Monoclinic ZrMo3N4 from first principles

ZrMo3N4 was derived from HfMo3N4 (P2/m; itself made from MoN by substitution) by replacing Hf by Zr.

PBE: plane-wave DFT (Quantum ESPRESSO), gave the structure
MACE-MPA-0: machine-learned potential, relaxed for itself

Computing times, on virtual CPUs of a shared server
Method | k-points | One run
PBE (Quantum ESPRESSO) | 8×13×7 | 3.7 min on 16 CPUs
SCAN (VASP) | 8×13×7 | not given
MACE-MPA-0 | n/a | under 1 s on 1 CPU
One run is the wall time to compute the 8-atom cell from scratch, at fixed geometry with those k-points, plus any analysis of its bands, orbitals and charges, which differs between methods.

A machine-learned potential finds that this structure, once disturbed, distorts and gains at least 15 meV per atom. The density of states is a broadened average over interpolated bands, and can be 20% or more from the value at the Fermi level itself.

data_ZrMo3N4
_symmetry_space_group_name_H-M 'P2/m'
_symmetry_Int_Tables_number 10
_cell_length_a 5.023
_cell_length_b 2.928
_cell_length_c 5.764
_cell_angle_alpha 90
_cell_angle_beta 90.09
_cell_angle_gamma 90
loop_
_atom_site_label
_atom_site_fract_x
_atom_site_fract_y
_atom_site_fract_z
N1 0.1592 0.5 0.2552
N2 0.6708 0 0.2596
Mo1 0 0 0
Mo2 0 0 0.5
Mo3 0.5 0.5 0.5
Zr1 0.5 0.5 0

At 0 K, local-orbital BLYP in the program SIESTA finds it unstable, with imaginary vibration at the zone centre (down to 151i cm⁻¹).

Formation energy (eV/atom): PBE gives −0.655, MACE-MPA-0 gives −0.561
Volume per atom (Å³): PBE gives 10.60, MACE-MPA-0 gives 10.67
Bulk modulus (GPa): MACE-MPA-0 gives 339
Density of states at E_F (states/eV per atom): PBE gives 0.46
Highest phonon at Γ (cm⁻¹): MACE-MPA-0 gives 586

It has no band gap in PBE, and the states at the Fermi level are mainly Mo d.